Crystal record: Sc3TiN4 (Cmmm)

The starting structure is a calculated one from the Alexandria database (agm003559551).

Method
We optimised the atoms and lattice with plane-wave r2SCAN in our DFT code, keeping the symmetry. For comparison we relaxed it with the hybrid HSE06 (our DFT code) and PBEsol (our DFT code).

Computing times, on virtual CPUs of a shared AMD EPYC server
Method | k-points | One run
r2SCAN (our DFT code) | 8×8×12 | 78 s on 1 CPU
PBEsol (our DFT code) | 8×8×12 | 41 s on 1 CPU
MS1 (VASP) | 8×8×12 | not given
revTPSS (VASP) | 8×8×12 | not given
HSE06 (our DFT code) | 7×7×10 | 50 s on 4 CPUs
PBEsol+DMFT (w2dynamics) | 14×8×8 | not given
One run is the wall time to compute the 8-atom cell from scratch, at fixed geometry with those k-points, plus any analysis of its bands, orbitals and charges, which differs between methods. DMFT's k-points and times are for primitive cells, which can have fewer atoms, and one run covers its bands and all the iterations of its loop.

The resistivity is only the part that phonons cause in a perfect, ordered crystal, by the Boltzmann equation with harmonic phonons and no thermal expansion. In tests, half of 74 compounds measured 1.1 to 2 times r2SCAN's value, or 1.2 to 2.1 times PBEsol's, in part from their defects. A quarter measured more, carbides often several times as much, and a few about a third less than was computed. The mean over directions is the inverse of the mean conductivity, and is near a polycrystal's value. HSE06 tends to make a metal's bands too wide and its moments too large, so a GGA is often nearer to measurement.

Properties
Property | r2SCAN | HSE06 | PBEsol
Formation energy (eV/atom) | −2.138 | −2.029 | −2.047
Volume per atom (Å³) | 10.79 | 10.68 | 10.56
Resistivity from phonons at 300 K (mean over directions), in μΩ cm | 14.9 | n/a | 13.2
Bulk modulus (GPa) | n/a | 240 | 235

It has no band gap in r2SCAN, and the states at the Fermi level are mainly Ti d and Sc d. It has none in HSE06 either. Dynamical mean-field theory (PBEsol+DMFT in w2dynamics; U = 4.6 eV and J = 0.57 eV on Ti d; a static U of 6 eV on N p) describes the paramagnet at 600 K. Such results depend on U and J, and some true Mott insulators stay metals. The paramagnet is a Fermi liquid. It has a mass enhancement of 1.1 and no large unscreened d moment.

Stability
At 0 K, r2SCAN finds no imaginary vibration in a supercell of 128 atoms.

Structure
data_Sc3TiN4
_symmetry_space_group_name_H-M 'Cmmm'
_symmetry_Int_Tables_number 65
_cell_length_a 6.262
_cell_length_b 8.83
_cell_length_c 3.122
_cell_angle_alpha 90
_cell_angle_beta 90
_cell_angle_gamma 90
loop_
_atom_site_label
_atom_site_fract_x
_atom_site_fract_y
_atom_site_fract_z
N1 0.26 0 0.5
N2 0 0.2561 0
Sc1 0 0 0
Sc2 0.25 0.25 0.5
Ti1 0 0.5 0